Crystal record: HfTi3Rh4Si4 (Pm)

This crystal was built from TiRhSi (Pnma) by replacing 25% of the Ti by Hf in an ordered pattern.

The DFT code relaxed the cell in r2SCAN, with the DFT code's soft PAW datasets, plane waves to 500 eV, Gaussian smearing of 0.1 eV. A copy was also relaxed with the machine-learned potential PET-OMat-S.

Computing times, on virtual CPUs of a shared AMD EPYC server
Method | k-points | One run
r2SCAN | 5×8×4 | 2.2 min on 1 CPU
PET-OMat-S | n/a | under 1 s on 1 CPU
One run is the wall time to compute the 12-atom cell from scratch, at fixed geometry with those k-points, plus any analysis of its bands, orbitals and charges, which differs between methods.

The density of states is a broadened average over interpolated bands, and can be 20% or more from the value at the Fermi level itself.

Property | r2SCAN | PET-OMat-S
Formation energy (eV/atom) | −1.050 | −1.005
Volume per atom (Å³) | 14.67 | 14.90
Bulk modulus (GPa) | 201 | 181
Density of states within 0.4 eV of E_F (states/eV per atom) | 0.67 | n/a
Shear modulus (GPa) | 101 | 82
Debye temperature from elasticity (K) | 482 | 436

It has no band gap in r2SCAN, and the states at the Fermi level are mainly Ti d and Rh d.

At 0 K, PBEsol in a DFT program finds no imaginary vibration at the zone centre. Its r2SCAN energy of mixing from TiRhSi and HfRhSi in the Pnma structure is +4 meV/atom.

data_HfTi3Rh4Si4
_symmetry_space_group_name_H-M 'Pm'
_symmetry_Int_Tables_number 6
_cell_length_a 6.323
_cell_length_b 3.829
_cell_length_c 7.27
_cell_angle_alpha 90
_cell_angle_beta 90.22
_cell_angle_gamma 90
loop_
_atom_site_label
_atom_site_fract_x
_atom_site_fract_y
_atom_site_fract_z
Si1 0.7744 0.5 0.6265
Si2 0.2194 0 0.3806
Si3 0.7396 0 0.1132
Si4 0.269 0.5 0.8787
Hf1 0.523 0.5 0.3159
Ti1 0.4761 0 0.6878
Ti2 0.9801 0 0.8175
Ti3 0.024 0.5 0.1795
Rh1 0.6492 0.5 0.9331
Rh2 0.3489 0 0.0645
Rh3 0.8456 0 0.4377
Rh4 0.1508 0.5 0.5651